Relaxed structures: PdNiTe4

Films of PdNiTe4 with (010) faces were cut to different thicknesses. Each has the bulk's composition, and bare surfaces. Indices refer to the conventional cell of the ordered crystal (C2/m). On the hexagonal axes of the simpler crystal in which Ni and Pd aren't told apart, (010) is of the type {11-20}. The in-plane lattice was held at the bulk's, and all atoms relaxed.

The (010) surface of PdNiTe4 (C2/m), 4.0 Å film, relaxed in PBE (GPAW):
12
Lattice="10.49 0.002 0 -0.023 6.9468 0 0 0 14.992" pbc="T T F"
Te 1.66 1.485 6.493
Te 8.807 5.464 6.493
Te 6.699 1.612 6.734
Te 3.768 5.336 6.734
Pd -0.011 3.473 6.803
Ni 5.234 3.474 7.401
Ni 0 0 7.591
Pd 5.245 0.001 8.189
Te 9.025 1.864 8.258
Te 1.442 5.085 8.258
Te 3.573 1.99 8.499
Te 6.894 4.959 8.499

The (010) surface of PdNiTe4 (C2/m), 6.0 Å film, relaxed in PBE (GPAW):
18
Lattice="10.49 0.002 0 -0.023 6.9468 0 0 0 16.9839" pbc="T T F"
Te 1.066 1.076 6.46
Te 9.401 5.873 6.46
Te 6.535 1.412 6.593
Te 3.932 5.537 6.593
Pd -0.011 3.473 6.678
Ni 5.234 3.474 7.037
Ni 0 0 8.492
Pd 5.245 0.001 8.492
Te 3.609 2.237 8.492
Te 8.902 2.177 8.492
Te 6.858 4.712 8.492
Te 1.565 4.772 8.492
Ni 5.234 3.474 9.947
Pd -0.011 3.473 10.306
Te 6.535 1.412 10.391
Te 3.932 5.537 10.391
Te 1.066 1.076 10.524
Te 9.401 5.873 10.524

The (010) surface of PdNiTe4 (C2/m), 8.0 Å film, relaxed in PBE (GPAW):
24
Lattice="10.49 0.002 0 -0.023 6.9468 0 0 0 18.9759" pbc="T T F"
Te 6.245 1.254 6.337
Te 4.222 5.695 6.337
Te 1.026 1.031 6.498
Te 9.441 5.918 6.498
Pd -0.011 3.473 6.7
Ni 5.234 3.474 6.802
Pd 5.245 0.001 8.494
Te 3.821 2.345 8.516
Te 6.646 4.604 8.516
Ni 0 0 8.633
Te 9.059 2.203 8.592
Te 1.409 4.746 8.592
Ni 5.234 3.474 10.343
Te 6.665 1.273 10.384
Te 3.802 5.675 10.384
Te 1.412 1.13 10.46
Pd -0.011 3.473 10.482
Te 9.055 5.819 10.46
Ni 0 0 12.173
Pd 5.245 0.001 12.276
Te 4.207 2.444 12.477
Te 6.26 4.505 12.477
Te 9.478 2.222 12.639
Te 0.989 4.727 12.639
